Relaxed structures: Sc2CS

Films of Sc2CS with (11-20) faces were cut to different thicknesses. Each has the bulk's composition, and bare surfaces. Indices refer to the conventional cell of the ordered crystal (P3m1). The in-plane lattice was held at the bulk's, and all atoms relaxed.

The (11-20) surface of Sc2CS (P3m1), 5.7 Å film, relaxed in PBE (GPAW):
12
Lattice="6.3935 0 0 0 6.5836 0 0 0 16.8028" pbc="T T F"
S 0.755 3.226 6.235
Sc 6.092 5.486 6.42
C 4.142 5.322 6.727
Sc 3.345 3.417 6.752
S 0.779 0.041 8.401
C 4.046 2.219 8.401
Sc 6.134 2.377 8.401
Sc 3.529 6.546 8.401
Sc 3.345 3.417 10.051
C 4.142 5.322 10.075
Sc 6.092 5.486 10.383
S 0.755 3.226 10.568
